Relaxed structures: Zn2SnGeO6

In Zn2SnGeO6, one Ge atom in 4 was replaced by Al or Ga. All runs used one cell of 40 atoms, in which the atoms and the lattice relaxed.

Al substituting for Ge in Zn2SnGeO6 (R3), 1 in 4, spin-polarized, relaxed in PBEsol (VASP):
{"group": "R3", "cell": {"a": 10.292, "c": 13.623}, "sites": [["Al", "3a", 0, 0, 0.5003], ["Ge", "9b", 0.0011, 0.5004, 0.5008], ["O", "9b", 0.0001, 0.8171, 0.7645], ["O", "9b", 0.0171, 0.3497, 0.4321], ["O", "9b", 0.022, 0.8517, 0.431], ["O", "9b", 0.0226, 0.1848, 0.9258], ["O", "9b", 0.0242, 0.6858, 0.9251], ["O", "9b", 0.1505, 0.0111, 0.5927], ["O", "9b", 0.1611, 0.4747, 0.926], ["O", "9b", 0.1651, 0.1482, 0.0983], ["Sn", "3a", 0, 0, 0.9966], ["Sn", "9b", 0.001, 0.5008, 0.9978], ["Zn", "3a", 0, 0, 0.2147], ["Zn", "3a", 0, 0, 0.7122], ["Zn", "9b", 0.0053, 0.5019, 0.2139], ["Zn", "9b", 0.1663, 0.8306, 0.0547]]}

Ga substituting for Ge in Zn2SnGeO6 (R3), 1 in 4, relaxed in PBEsol (VASP):
{"group": "R3", "cell": {"a": 10.32, "c": 13.671}, "sites": [["Ga", "3a", 0, 0, 0.4969], ["Ge", "9b", 0.0007, 0.5001, 0.5006], ["O", "9b", 0.0001, 0.8177, 0.7653], ["O", "9b", 0.0172, 0.3487, 0.4334], ["O", "9b", 0.0208, 0.8446, 0.4303], ["O", "9b", 0.0239, 0.1855, 0.9266], ["O", "9b", 0.0245, 0.6857, 0.9247], ["O", "9b", 0.151, 0.0068, 0.5959], ["O", "9b", 0.1614, 0.4752, 0.9262], ["O", "9b", 0.1651, 0.1471, 0.0981], ["Sn", "3a", 0, 0, 0.9966], ["Sn", "9b", 0.0006, 0.5006, 0.9973], ["Zn", "3a", 0, 0, 0.2142], ["Zn", "3a", 0, 0, 0.7111], ["Zn", "9b", 0.0005, 0.5009, 0.7195], ["Zn", "9b", 0.0027, 0.5011, 0.213]]}
